Relaxed structures: Sc5CN4

Films of Sc5CN4 with (001) faces were cut to different thicknesses. Each has the bulk's composition, and bare surfaces. The in-plane lattice was held at the bulk's, and all atoms relaxed.

Sc5CN4 (I4/m), relaxed in r2SCAN:
{"group": "I4/m", "cell": {"a": 7.189, "c": 4.508}, "sites": [["C", "2b", 0, 0, 0.5], ["N", "8h", 0.0991, 0.6994, 0], ["Sc", "2a", 0, 0, 0], ["Sc", "8h", 0.1036, 0.6954, 0.5]]}

The (001) surface of Sc5CN4 (I4/m), 4.5 Å film, relaxed in r2SCAN:
20
Lattice="7.1891 0 0 0 7.1891 0 0 0 15.2394" pbc="T T F"
C 0 0 6.471
Sc 2.186 0.742 6.535
Sc 6.447 2.186 6.535
Sc 3.595 3.595 6.545
Sc 0.742 5.003 6.535
Sc 5.003 6.447 6.535
N 4.304 1.439 6.562
N 1.439 2.885 6.562
N 5.75 4.304 6.562
N 2.885 5.75 6.562
Sc 0 0 8.695
N 2.155 0.71 8.677
Sc 4.337 1.408 8.704
N 6.479 2.155 8.677
Sc 1.408 2.852 8.704
Sc 5.781 4.337 8.704
N 0.71 5.034 8.677
Sc 2.852 5.781 8.704
N 5.034 6.479 8.677
C 3.595 3.595 8.768

The (001) surface of Sc5CN4 (I4/m), 4.5 Å film, relaxed in PBEsol:
20
Lattice="7.1295 0 0 0 7.1295 0 0 0 15.2394" pbc="T T F"
C 0 0 6.483
Sc 2.168 0.735 6.541
Sc 6.394 2.168 6.541
Sc 3.565 3.565 6.547
Sc 0.735 4.962 6.541
Sc 4.962 6.394 6.541
N 4.27 1.426 6.564
N 1.426 2.859 6.564
N 5.703 4.27 6.564
N 2.859 5.703 6.564
Sc 0 0 8.693
N 2.138 0.705 8.675
Sc 4.3 1.397 8.698
N 6.424 2.138 8.675
Sc 1.397 2.83 8.698
Sc 5.733 4.3 8.698
N 0.705 4.991 8.675
Sc 2.83 5.733 8.698
N 4.991 6.424 8.675
C 3.565 3.565 8.757

The (001) surface of Sc5CN4 (I4/m), 6.7 Å film, relaxed in r2SCAN:
30
Lattice="7.1891 0 0 0 7.1891 0 0 0 17.4787" pbc="T T F"
C 0 0 6.485
Sc 2.201 0.741 6.542
N 4.306 1.425 6.525
Sc 6.448 2.201 6.542
N 1.425 2.883 6.525
Sc 3.595 3.595 6.531
N 5.764 4.306 6.525
Sc 0.741 4.988 6.542
N 2.883 5.764 6.525
Sc 4.988 6.448 6.542
Sc 0 0 8.739
N 2.165 0.722 8.739
Sc 4.332 1.428 8.739
N 6.468 2.165 8.739
Sc 1.428 2.857 8.739
C 3.595 3.595 8.739
Sc 5.761 4.332 8.739
N 0.722 5.024 8.739
Sc 2.857 5.761 8.739
N 5.024 6.468 8.739
Sc 2.201 0.741 10.937
Sc 6.448 2.201 10.937
Sc 3.595 3.595 10.948
Sc 0.741 4.988 10.937
Sc 4.988 6.448 10.937
C 0 0 10.994
N 4.306 1.425 10.954
N 1.425 2.883 10.954
N 5.764 4.306 10.954
N 2.883 5.764 10.954

The (001) surface of Sc5CN4 (I4/m), 6.7 Å film, relaxed in PBEsol:
30
Lattice="7.1295 0 0 0 7.1295 0 0 0 17.4787" pbc="T T F"
C 0 0 6.501
N 4.272 1.414 6.537
N 1.414 2.857 6.537
Sc 3.565 3.565 6.541
N 5.715 4.272 6.537
N 2.857 5.715 6.537
Sc 2.18 0.735 6.555
Sc 6.394 2.18 6.555
Sc 0.735 4.949 6.555
Sc 4.949 6.394 6.555
Sc 0 0 8.739
N 2.149 0.716 8.739
Sc 4.296 1.414 8.739
N 6.414 2.149 8.739
Sc 1.414 2.833 8.739
C 3.565 3.565 8.739
Sc 5.715 4.296 8.739
N 0.716 4.98 8.739
Sc 2.833 5.715 8.739
N 4.98 6.414 8.739
Sc 2.18 0.735 10.924
N 4.272 1.414 10.942
Sc 6.394 2.18 10.924
N 1.414 2.857 10.942
Sc 3.565 3.565 10.938
N 5.715 4.272 10.942
Sc 0.735 4.949 10.924
N 2.857 5.715 10.942
Sc 4.949 6.394 10.924
C 0 0 10.978

The (001) surface of Sc5CN4 (I4/m), 9.0 Å film, relaxed in r2SCAN:
40
Lattice="7.1891 0 0 0 7.1891 0 0 0 19.7181" pbc="T T F"
C 0 0 6.449
Sc 2.202 0.747 6.529
N 4.304 1.433 6.517
Sc 6.442 2.202 6.529
N 1.433 2.885 6.517
Sc 3.595 3.595 6.513
N 5.756 4.304 6.517
Sc 0.747 4.987 6.529
N 2.885 5.756 6.517
Sc 4.987 6.442 6.529
Sc 0 0 8.738
N 2.169 0.72 8.707
Sc 4.332 1.419 8.736
N 6.469 2.169 8.707
Sc 1.419 2.857 8.736
C 3.595 3.595 8.731
Sc 5.77 4.332 8.736
N 0.72 5.02 8.707
Sc 2.857 5.77 8.736
N 5.02 6.469 8.707
C 0 0 10.987
Sc 2.176 0.738 10.982
N 4.315 1.425 11.011
Sc 6.452 2.176 10.982
N 1.425 2.874 11.011
Sc 3.595 3.595 10.98
N 5.764 4.315 11.011
Sc 0.738 5.013 10.982
N 2.874 5.764 11.011
Sc 5.013 6.452 10.982
Sc 0 0 13.205
N 2.162 0.71 13.201
Sc 4.342 1.392 13.189
N 6.479 2.162 13.201
Sc 1.392 2.847 13.189
Sc 5.797 4.342 13.189
N 0.71 5.027 13.201
Sc 2.847 5.797 13.189
N 5.027 6.479 13.201
C 3.595 3.595 13.269

The (001) surface of Sc5CN4 (I4/m), 9.0 Å film, relaxed in PBEsol:
40
Lattice="7.1295 0 0 0 7.1295 0 0 0 19.7181" pbc="T T F"
C 0 0 6.48
N 4.27 1.421 6.534
N 1.421 2.859 6.534
Sc 3.565 3.565 6.53
N 5.708 4.27 6.534
N 2.859 5.708 6.534
Sc 2.183 0.74 6.55
Sc 6.389 2.183 6.55
Sc 0.74 4.947 6.55
Sc 4.947 6.389 6.55
Sc 0 0 8.744
N 2.152 0.715 8.716
Sc 4.296 1.405 8.745
N 6.415 2.152 8.716
Sc 1.405 2.833 8.745
C 3.565 3.565 8.739
Sc 5.724 4.296 8.745
N 0.715 4.977 8.716
Sc 2.833 5.724 8.745
N 4.977 6.415 8.716
C 0 0 10.979
Sc 2.159 0.731 10.973
N 4.28 1.412 11.002
Sc 6.398 2.159 10.973
N 1.412 2.85 11.002
Sc 3.565 3.565 10.974
N 5.717 4.28 11.002
Sc 0.731 4.97 10.973
N 2.85 5.717 11.002
Sc 4.97 6.398 10.973
Sc 0 0 13.188
N 2.144 0.705 13.184
Sc 4.305 1.382 13.168
N 6.424 2.144 13.184
Sc 1.382 2.825 13.168
C 3.565 3.565 13.238
Sc 5.748 4.305 13.168
N 0.705 4.986 13.184
Sc 2.825 5.748 13.168
N 4.986 6.424 13.184
